Relaxed structures: Ga2S3

In Ga2S3, a fraction x of the S atoms was replaced by Te. Every composition used one cell of 10 atoms with 6 of these sites, and the atoms and the lattice relaxed.

Ga2Te3 (Cc), relaxed in PBE:
{"group": "Cc", "cell": {"a": 12.898, "b": 7.394, "c": 8.082, "beta": 120.49}, "sites": [["Ga", "4a", 0.296, 0.4378, 0.8769], ["Ga", "4a", 0.4588, 0.0922, 0.3699], ["Te", "4a", 0.0055, 0.0918, 0.029], ["Te", "4a", 0.1589, 0.3904, 0.4915], ["Te", "4a", 0.3198, 0.0846, 0.9837]]}
